Computed properties of In3BAs3Bi (Amm2)

This crystal was built from In3GaAs3Sb (Amm2; itself made from InAs by substitution) by replacing Sb by Bi, then replacing Ga by B.

Method
The geometry is from PBEsol (420 eV cutoff) under symmetry constraints. Values from the machine-learned potential PET-OMat-S follow a separate relaxation.

Computing times, on virtual CPUs of a shared Intel Xeon (Granite Rapids) server
Method | k-points | One run
PBEsol | 9×6×6 | 2.5 min on 2 CPUs
HSEsol | 5×3×3 | 4.1 min on 2 CPUs
PET-OMat-S | n/a | under 1 s on 1 CPU
One run is the wall time to compute the 8-atom cell from scratch, at fixed geometry with those k-points, plus any analysis of its bands, orbitals and charges, which differs between methods.

An atom moved by 1.3 Å as the cell relaxed, so its bonds may not be those that it was built with. The cell's proportions changed by 44% as it relaxed. A machine-learned potential finds that this structure, once disturbed, distorts and gains at least 106 meV per atom. The density of states is a broadened average over interpolated bands, and can be 20% or more from the value at the Fermi level itself. PBEsol: This metal's shear constants change too much with the k-mesh or smearing to give.

Structure
The crystal is orthorhombic, Amm2 (No. 38), with a = 3.259 Å, b = 9.478 Å, c = 12.097 Å. Its sites are B 2b (1/2, 0, 0.8881); As 2a (0, 0, 0.9941), 4e (1/2, 0.300, 0.3189); In 4d (0, 0.258, 0.1267), 2b (1/2, 0, 0.2471); Bi 2a (0, 0, 0.4795).

Properties
Property | PBEsol | PET-OMat-S
Formation energy (eV/atom) | 0.202 | 0.201
Volume per atom (Å³) | 23.36 | 24.81
Bulk modulus (GPa) | 55 | n/a
Density of states at E_F (states/eV per atom) | 0.32 | n/a
Highest phonon at Γ (cm⁻¹) | 572 | 541

It has no band gap in PBEsol, and the states at the Fermi level are mainly As p, Bi p and In p.

Stability
At 0 K, PET-OMat-S finds almost no stiffness against one strain. In PBEsol it is unstable against its elements.